Relaxed structures: MgCuSn

In MgCuSn, a fraction x of the Cu atoms was replaced by Au. Every composition used one cell of 12 atoms with 4 of these sites, and the atoms and the lattice relaxed.

Mg2CuAuSn2 (P-4m2), relaxed in PBE (VASP):
{"group": "P-4m2", "cell": {"a": 4.494, "c": 6.436}, "sites": [["Au", "1a", 0, 0, 0], ["Cu", "1c", 0.5, 0.5, 0.5], ["Mg", "2g", 0, 0.5, 0.7514], ["Sn", "2g", 0, 0.5, 0.2727]]}
